Relaxed structures: Sr2MgAu4Si3

One point defect at a time was put into Sr2MgAu4Si3: Mg vacancy; Au interstitial. The perfect cell has 40 atoms. Its lattice was held, and the atoms relaxed.

Sr2MgAu4Si3 (P-4m2), relaxed in PBEsol:
{"group": "P-4m2", "cell": {"a": 4.382, "c": 10.489}, "sites": [["Au", "1c", 0.5, 0.5, 0.5], ["Au", "1d", 0, 0, 0.5], ["Au", "2g", 0, 0.5, 0.8618], ["Mg", "1a", 0, 0, 0], ["Si", "1b", 0.5, 0.5, 0], ["Si", "2g", 0, 0.5, 0.6279], ["Sr", "2g", 0, 0.5, 0.2586]]}

A neutral Mg vacancy in Sr2MgAu4Si3 (P-4m2), 40-atom cell, relaxed in PBEsol:
{"group": "I-4m2", "cell": {"a": 8.763, "c": 20.979}, "sites": [["Au", "2c", 0, 0.5, 0.25], ["Au", "2d", 0, 0.5, 0.75], ["Au", "4e", 0, 0, 0.2489], ["Au", "8h", 0.2483, 0.2517, 0.75], ["Au", "8i", 0, 0.2423, 0.9379], ["Au", "8i", 0, 0.2482, 0.4301], ["Mg", "2b", 0, 0, 0.5], ["Mg", "4f", 0, 0.5, 0.0011], ["Si", "8g", 0.2481, 0.2481, 0.5], ["Si", "8i", 0, 0.2487, 0.8168], ["Si", "8i", 0, 0.2501, 0.3133], ["Sr", "8i", 0, 0.2452, 0.1256], ["Sr", "8i", 0, 0.2519, 0.6288]]}

A neutral Au interstitial in Sr2MgAu4Si3 (P-4m2), 40-atom cell, relaxed in PBEsol:
41
Lattice="0 8.7633 0 -8.7633 0 0 4.3816 4.3816 10.4894" pbc="T T T"
Mg -8.71 0.033 0.026
Mg -8.71 4.349 0.026
Si -2.162 6.572 0.046
Mg -4.398 4.374 0.053
Si -6.555 6.572 0.075
Mg -4.398 8.77 0.053
Si -2.319 2.191 0.243
Si -6.495 2.191 0.384
Au -6.563 4.428 1.529
Au -2.18 4.431 1.503
Au -6.563 8.717 1.529
Au -2.18 8.714 1.503
Sr -4.34 2.191 2.801
Sr -0.017 2.191 2.779
Sr -4.353 6.572 2.761
Sr -0.006 6.572 2.755
Si -6.558 4.382 3.953
Si -2.177 4.425 3.958
Si -2.177 8.72 3.958
Si -6.558 8.763 3.953
Au -2.172 2.191 5.125
Au -6.537 2.191 5.222
Au -6.569 6.572 5.227
Au -4.371 4.427 5.306
Au 0.019 4.427 5.285
Au -4.371 8.718 5.306
Au 0.019 8.717 5.285
Au -2.194 6.572 5.406
Si 0.108 10.954 6.546
Si -4.431 10.954 6.57
Si -4.377 6.572 6.696
Si -0.018 6.572 6.663
Sr -2.137 3.953 7.685
Sr -2.137 9.192 7.685
Sr 2.177 4.311 7.777
Sr 2.177 8.834 7.777
Au -2.382 6.572 8.47
Au -4.932 6.572 9.13
Au 0.23 6.572 9.093
Au -4.408 10.954 9.084
Au 0.083 10.954 9.092
